CdPtF6 (R-3m)

This crystal was derived from PbPtF6 (R-3m) by replacing Pb by Cd.

Method
VASP relaxed the cell in PBEsol, with PBE PAW potentials (F, Cd, Pt), a 520 eV cutoff, Gaussian smearing of 0.02 eV. That geometry also served for the hybrid PBE0@PBE (GPAW). A copy was also relaxed with the machine-learned potential SevenNet-0.

Computing times, on virtual CPUs of a shared server
Method | k-points | One run
PBEsol (VASP) | 5×5×5 | not given
GLLB-SC (GPAW) | 5×5×5 | 56 s on 2 CPUs
PBE0@PBE (GPAW) | 3×3×3 | 74 s on 2 CPUs
SevenNet-0 | n/a | under 1 s on 1 CPU
One run is the wall time to compute the 8-atom cell from scratch, at fixed geometry with those k-points, plus any analysis of its bands, orbitals and charges, which differs between methods.

The cell's proportions changed by 34% as it relaxed. A machine-learned potential finds that this structure, once disturbed, distorts and gains at least 9 meV per atom. Relaxed with PBEsol (Quantum ESPRESSO) in place of PBEsol (VASP), this cell has proportions that differ by 2%, so its geometry is uncertain. Spin-orbit coupling is left out of the properties listed below, though the crystal holds Pt.

Structure
The crystal is trigonal (R-3m). Its primitive cell in POSCAR format:
CdPtF6
1.0
4.2563 2.4574 2.0553
-4.2563 2.4574 2.0553
0 -4.9147 2.0553
F Pt Cd
6 1 1
Direct
0.6913 0.6913 0.988
0.6913 0.988 0.6913
0.3087 0.012 0.3087
0.3087 0.3087 0.012
0.012 0.3087 0.3087
0.988 0.6913 0.6913
0 0 0
0.5 0.5 0.5

Properties
Band gap (eV): PBEsol gives 2.39, PBE0@PBE gives 5.40
Formation energy (eV/atom): PBEsol gives −1.587, SevenNet-0 gives −1.557
Volume per atom (Å³): PBEsol gives 16.12, SevenNet-0 gives 17.10
Harmonic-mean electron mass (m_e): PBEsol gives 1.242

In PBEsol the gap is indirect; the valence edge is mainly Pt d and F p; the conduction edge is mainly Pt d and F p. In Quantum ESPRESSO, PBEsol gives a volume per atom of 16.69 Å³. Local-orbital PBE in the program CP2K disagrees on the harmonic-mean electron mass, giving 1.574 m_e.

Experiment
A sample of this composition has been made, with a cell that fits R-3 (Graudejus et al., 1996).

Stability
At 0 K, PBEsol finds it unstable, with imaginary vibration at the zone centre (down to 52i cm⁻¹).